Relaxed structures: HfZr3O8

Biaxial strain was applied to HfZr3O8 in the (001) plane. Positive strain is tensile. The atoms and the rest of the lattice relaxed, so that the only stress is the imposed one.

HfZr3O8 (P-4m2), -0.8% biaxial strain in the (001) plane, relaxed in PBEsol (Quantum ESPRESSO):
{"group": "P-4m2", "cell": {"a": 3.551, "c": 10.376}, "sites": [["Hf", "1a", 0, 0, 0], ["O", "2g", 0, 0.5, 0.1476], ["O", "2g", 0, 0.5, 0.3983], ["O", "2g", 0, 0.5, 0.6488], ["O", "2g", 0, 0.5, 0.8994], ["Zr", "1d", 0, 0, 0.5], ["Zr", "2f", 0.5, 0.5, 0.2495]]}

HfZr3O8 (P-4m2), -1.6% biaxial strain in the (001) plane, relaxed in PBEsol (Quantum ESPRESSO):
{"group": "P-4m2", "cell": {"a": 3.522, "c": 10.417}, "sites": [["Hf", "1a", 0, 0, 0], ["O", "2g", 0, 0.5, 0.1472], ["O", "2g", 0, 0.5, 0.3979], ["O", "2g", 0, 0.5, 0.6484], ["O", "2g", 0, 0.5, 0.899], ["Zr", "1d", 0, 0, 0.5], ["Zr", "2f", 0.5, 0.5, 0.2495]]}

HfZr3O8 (P-4m2), -2.4% biaxial strain in the (001) plane, relaxed in PBEsol (Quantum ESPRESSO):
{"group": "P-4m2", "cell": {"a": 3.494, "c": 10.462}, "sites": [["Hf", "1a", 0, 0, 0], ["O", "2g", 0, 0.5, 0.1468], ["O", "2g", 0, 0.5, 0.3976], ["O", "2g", 0, 0.5, 0.6481], ["O", "2g", 0, 0.5, 0.8987], ["Zr", "1d", 0, 0, 0.5], ["Zr", "2f", 0.5, 0.5, 0.2495]]}

HfZr3O8 (P-4m2), -2.4% biaxial strain in the (001) plane, other dimensions held, relaxed in PBEsol (Quantum ESPRESSO):
{"group": "P-4m2", "cell": {"a": 3.494, "c": 10.339}, "sites": [["Hf", "1a", 0, 0, 0], ["O", "2g", 0, 0.5, 0.1449], ["O", "2g", 0, 0.5, 0.3956], ["O", "2g", 0, 0.5, 0.6461], ["O", "2g", 0, 0.5, 0.8967], ["Zr", "1d", 0, 0, 0.5], ["Zr", "2f", 0.5, 0.5, 0.2495]]}
